Relaxed structures: CaRu2Ga3

Films of CaRu2Ga3 with (110) faces were cut to different thicknesses. Each has the bulk's composition, and bare surfaces. Indices refer to the conventional cell of the ordered crystal (Cmcm). The in-plane lattice was held at the bulk's, and all atoms relaxed.

CaRu2Ga3 (Cmcm), relaxed in PBEsol:
{"group": "Cmcm", "cell": {"a": 9.521, "b": 7.788, "c": 5.747}, "sites": [["Ca", "4c", 0, 0.1449, 0.25], ["Ga", "4c", 0, 0.4717, 0.75], ["Ga", "8g", 0.1932, 0.229, 0.75], ["Ru", "8e", 0.2111, 0.5, 0]]}

The (110) surface of CaRu2Ga3 (Cmcm), 6.0 Å film, relaxed in r2SCAN:
12
Lattice="5.7947 0 0 0 6.1836 0 0 0 18.5964" pbc="T T F"
Ga 1.449 3.329 6.335
Ca 4.346 0.997 7.228
Ru 3.05 4.019 8.041
Ru 5.642 4.019 8.041
Ga 1.449 2.308 8.906
Ga 1.449 5.697 8.863
Ga 4.346 2.65 9.69
Ga 4.346 5.445 9.733
Ru 0.153 0.939 10.555
Ru 2.744 0.939 10.555
Ca 1.449 3.961 11.368
Ga 4.346 1.629 12.261

The (110) surface of CaRu2Ga3 (Cmcm), 6.0 Å film, relaxed in PBEsol:
12
Lattice="5.7467 0 0 0 6.1502 0 0 0 18.5964" pbc="T T F"
Ga 1.437 3.377 6.314
Ca 4.31 0.967 7.32
Ru 3.033 4.001 8.049
Ru 5.587 4.001 8.049
Ga 1.437 5.701 8.81
Ga 1.437 2.276 8.86
Ga 4.31 2.655 9.736
Ga 4.31 5.38 9.787
Ru 0.159 0.93 10.547
Ru 2.714 0.93 10.547
Ca 1.437 3.964 11.276
Ga 4.31 1.554 12.283

The (110) surface of CaRu2Ga3 (Cmcm), 12.1 Å film, relaxed in r2SCAN:
24
Lattice="5.7947 0 0 0 6.1836 0 0 0 24.6246" pbc="T T F"
Ga 1.449 3.325 6.357
Ca 4.346 0.915 7.294
Ru 3.023 4.158 8.014
Ru 5.669 4.158 8.014
Ga 1.449 5.852 8.88
Ga 1.449 2.467 8.985
Ga 4.346 2.788 9.577
Ga 4.346 5.365 9.881
Ru 0.032 1.034 10.514
Ru 2.866 1.034 10.514
Ca 1.449 4.175 11.46
Ga 4.346 2.464 12.114
Ga 1.449 1.268 12.51
Ca 4.346 5.741 13.165
Ru 2.929 2.698 14.11
Ru 5.763 2.698 14.11
Ga 1.449 4.551 14.743
Ga 1.449 0.944 15.047
Ga 4.346 1.266 15.64
Ga 4.346 4.064 15.744
Ru 0.126 5.758 16.611
Ru 2.772 5.758 16.611
Ca 1.449 2.817 17.33
Ga 4.346 0.408 18.268

The (110) surface of CaRu2Ga3 (Cmcm), 12.1 Å film, relaxed in PBEsol:
24
Lattice="5.7467 0 0 0 6.1502 0 0 0 24.6246" pbc="T T F"
Ga 1.437 3.221 6.367
Ca 4.31 0.788 7.31
Ru 2.995 4.093 8.016
Ru 5.625 4.093 8.016
Ga 1.437 5.787 8.886
Ga 1.437 2.415 9.015
Ga 4.31 2.684 9.535
Ga 4.31 5.264 9.901
Ru 0.032 0.975 10.537
Ru 2.841 0.975 10.537
Ca 1.437 4.148 11.466
Ga 4.31 2.445 12.092
Ga 1.437 1.268 12.533
Ca 4.31 5.714 13.159
Ru 2.906 2.737 14.088
Ru 5.714 2.737 14.088
Ga 1.437 4.598 14.724
Ga 1.437 1.028 15.089
Ga 4.31 1.297 15.61
Ga 4.31 4.075 15.738
Ru 0.122 5.77 16.608
Ru 2.752 5.77 16.608
Ca 1.437 2.925 17.315
Ga 4.31 0.491 18.258

The (110) surface of CaRu2Ga3 (Cmcm), 18.1 Å film, relaxed in r2SCAN:
36
Lattice="5.7947 0 0 0 6.1836 0 0 0 30.6528" pbc="T T F"
Ga 1.449 3.2 6.378
Ca 4.346 0.955 7.211
Ru 3.006 4.153 8.001
Ru 5.686 4.153 8.001
Ga 1.449 5.874 8.862
Ga 1.449 2.468 9.006
Ga 4.346 2.771 9.538
Ga 4.346 5.398 9.795
Ru 0.027 1.037 10.526
Ru 2.87 1.037 10.526
Ca 1.449 4.252 11.442
Ga 4.346 2.462 12.108
Ga 1.449 1.368 12.515
Ca 4.346 5.736 13.181
Ru 2.9 2.818 14.07
Ru 5.792 2.818 14.07
Ga 1.449 4.655 14.847
Ga 1.449 1.087 15.118
Ga 4.346 1.419 15.535
Ga 4.346 4.035 15.805
Ru 0.002 5.873 16.583
Ru 2.895 5.873 16.583
Ca 1.449 2.954 17.472
Ga 4.346 1.139 18.138
Ga 1.449 0.045 18.544
Ca 4.346 4.438 19.211
Ru 2.924 1.469 20.127
Ru 5.768 1.469 20.127
Ga 1.449 3.293 20.857
Ga 1.449 5.92 21.114
Ga 4.346 0.039 21.646
Ga 4.346 2.817 21.791
Ru 0.109 4.537 22.652
Ru 2.788 4.537 22.652
Ca 1.449 1.552 23.442
Ga 4.346 5.491 24.275

The (110) surface of CaRu2Ga3 (Cmcm), 18.1 Å film, relaxed in PBEsol:
36
Lattice="5.7467 0 0 0 6.1502 0 0 0 30.6528" pbc="T T F"
Ga 1.437 3.135 6.383
Ca 4.31 0.816 7.262
Ru 2.985 4.088 8.008
Ru 5.635 4.088 8.008
Ga 1.437 5.802 8.873
Ga 1.437 2.415 9.029
Ga 4.31 2.677 9.519
Ga 4.31 5.283 9.848
Ru 0.029 0.975 10.546
Ru 2.844 0.975 10.546
Ca 1.437 4.197 11.451
Ga 4.31 2.427 12.095
Ga 1.437 1.333 12.535
Ca 4.31 5.676 13.169
Ru 2.877 2.805 14.06
Ru 5.744 2.805 14.06
Ga 1.437 4.639 14.851
Ga 1.437 1.109 15.153
Ga 4.31 1.385 15.499
Ga 4.31 4.005 15.802
Ru 0.003 5.838 16.593
Ru 2.87 5.838 16.593
Ca 1.437 2.968 17.483
Ga 4.31 1.16 18.118
Ga 1.437 0.066 18.557
Ca 4.31 4.446 19.202
Ru 2.903 1.519 20.107
Ru 5.718 1.519 20.107
Ga 1.437 3.36 20.804
Ga 1.437 5.966 21.134
Ga 4.31 0.079 21.624
Ga 4.31 2.842 21.78
Ru 0.111 4.555 22.644
Ru 2.762 4.555 22.644
Ca 1.437 1.677 23.391
Ga 4.31 5.509 24.27
